Relaxed structures: PbCdSe2

One point defect at a time was put into PbCdSe2: Cd vacancy; Pb vacancy. The perfect cell has 28 atoms. Its lattice was held, and the atoms relaxed.

A neutral Cd vacancy in PbCdSe2 (R-3m), 28-atom cell, relaxed in PBEsol (VASP):
{"group": "R-3", "cell": {"a": 10.996, "c": 20.258}, "sites": [["Cd", "18f", 0.0498, 0.2418, 0.6661], ["Pb", "3b", 0, 0, 0.5], ["Pb", "18f", 0.0429, 0.2346, 0.1662], ["Se", "6c", 0, 0, 0.2571], ["Se", "18f", 0.0487, 0.2364, 0.4087], ["Se", "18f", 0.0549, 0.2519, 0.9231]]}

A neutral Pb vacancy in PbCdSe2 (R-3m), 28-atom cell, relaxed in PBEsol (VASP):
{"group": "R-3", "cell": {"a": 10.996, "c": 20.258}, "sites": [["Cd", "3b", 0, 0, 0.5], ["Cd", "18f", 0.0424, 0.2365, 0.1665], ["Pb", "18f", 0.0551, 0.2456, 0.6676], ["Se", "6c", 0, 0, 0.2417], ["Se", "18f", 0.041, 0.2406, 0.9059], ["Se", "18f", 0.0472, 0.234, 0.4224]]}
